Au3In3S3TeSe2 (Cm)

This crystal was modelled from CuInSTe (R3m) by replacing Cu by Au, then replacing 66.7% of the Te by Se in an ordered pattern.

PBEsol: plane-wave DFT, gave the structure
HSE06: hybrid DFT, relaxed for itself
PET-OMat-S: machine-learned potential, relaxed for itself

Computing times, on virtual CPUs of a shared AMD EPYC server
Method | k-points | One run
PBEsol | 5×5×5 | 2.7 min on 1 CPU
r2SCAN | 5×5×5 | 2.1 min on 1 CPU
HSE06 | 5×5×5 | 2 min on 8 CPUs
PET-OMat-S | n/a | under 1 s on 1 CPU
One run is the wall time to compute the 12-atom cell from scratch, at fixed geometry with those k-points, plus any analysis of its bands, orbitals and charges, which differs between methods.

The formation energy's elemental references include the S8 molecule. HSE06 tends to make a metal's bands too wide and its moments too large, so a GGA is often nearer to measurement. The density of states is a broadened average over interpolated bands, and can be 20% or more from the value at the Fermi level itself. A review of the runs doubts the volume per atom, density of states and formation energy from r2SCAN and HSE06, as this method may have relaxed the cell to another structure than the given one.

data_Au3In3S3TeSe2
_symmetry_space_group_name_H-M 'Cm'
_symmetry_Int_Tables_number 8
_cell_length_a 7.443
_cell_length_b 12.896
_cell_length_c 7.137
_cell_angle_alpha 90
_cell_angle_beta 110.4
_cell_angle_gamma 90
loop_
_atom_site_label
_atom_site_fract_x
_atom_site_fract_y
_atom_site_fract_z
S1 0.1248 0.3309 0.3734
S2 0.1227 0 0.3731
Au1 0.998 0 0.9524
Au2 0.4798 0.1733 0.959
In1 0.0003 0.1661 0.5015
In2 0.4972 0 0.4916
Se1 0.1304 0.1669 0.8903
Te1 0.6351 0 0.905

Method | Formation energy (eV/atom) | Volume per atom (Å³) | Density of states within 0.4 eV of E_F (states/eV per atom)
PBEsol | −0.204 | 26.75 | 0.27
HSE06 | −0.295 | 29.30 | 0.15
PET-OMat-S | −0.244 | 29.00 | n/a

It has no band gap in PBEsol. It has none in HSE06 either.

At 0 K, PBEsol finds a vibration that is very soft or unstable, though r2SCAN in a DFT program finds no imaginary vibration at the zone centre.